Cs3AgAuCl2Br3 (I4mm)

Cs3AgAuCl2Br3 was derived from Cs3Ag2Cl2Br3 (I4/mmm) by replacing 50% of the Ag by Au in an ordered pattern.

Method
We optimised the atoms and lattice with plane-wave r2SCAN in our DFT code, keeping the symmetry. For comparison we relaxed it with the hybrid HSE06 (VASP) and PBEsol (our DFT code).

Computing times, on virtual CPUs of a shared AMD EPYC server
Method | k-points | One run
r2SCAN (our DFT code) | 5×5×5 | 1.7 min on 1 CPU
PBEsol (our DFT code) | 5×5×5 | 50 s on 1 CPU
r2SCAN+D4 (our DFT code) | 5×5×5 | 74 s on 1 CPU
rMS-RPBEl (VASP) | 5×5×5 | not given
DD-r2SCANH (VASP) | 3×3×3 | not given
HSE06 (VASP) | 3×3×3 | not given
One run is the wall time to compute the 10-atom cell from scratch, at fixed geometry with those k-points, plus any analysis of its bands, orbitals and charges, which differs between methods. One run of DD-r2SCANH (VASP) leaves out the run for its permittivity. Semilocal runs correct the energies, forces and stresses of HSE06 (VASP) for a coarse k-mesh, and a single run's time leaves them out.

A machine-learned potential finds that this structure, once disturbed, distorts and gains at least 49 meV per atom. The formation energy's elemental references include the Br2 molecule. The HSE06 k-mesh is coarse, which can put its gap about 0.05 eV off.

Structure
The crystal is tetragonal (I4mm). Its primitive cell in extended XYZ format, in Å:
10
Lattice="0 -5.1179 0 -5.1179 0 0 2.559 -2.559 -14.2946" pbc="T T T"
Cl -2.559 -5.118 -7.111
Cl 0 -2.559 -7.111
Br 0 -5.118 -13.956
Br -2.559 -2.559 -10.778
Br 0 -5.118 -3.571
Au -2.559 -2.559 -8.263
Ag 0 -5.118 -6.225
Cs 0 -5.118 -0.011
Cs -2.559 -2.559 -4.318
Cs 0 -5.118 -10.129

Stability
At 0 K, r2SCAN finds it unstable, with imaginary vibration at the zone centre (down to 41i cm⁻¹).

Properties
Property | Method and value
Band gap (eV) | r2SCAN gives 1.88, HSE06 gives 2.61, PBEsol gives 1.31
Formation energy (eV/atom) | r2SCAN gives −1.420, HSE06 gives −1.314, PBEsol gives −1.235
Volume per atom (Å³) | r2SCAN gives 37.44, HSE06 gives 38.17, PBEsol gives 35.56
Harmonic-mean electron mass (m_e) | r2SCAN gives 0.442, HSE06 gives 0.412, PBEsol gives 0.367

In r2SCAN the gap is indirect; the valence edge is mainly Cl p and Au d. The hybrid DD-r2SCANH in the program VASP disagrees on the band gap, giving 4.39 eV. rMS-RPBEl in the program VASP disagrees on the volume per atom, giving 41.89 Å³.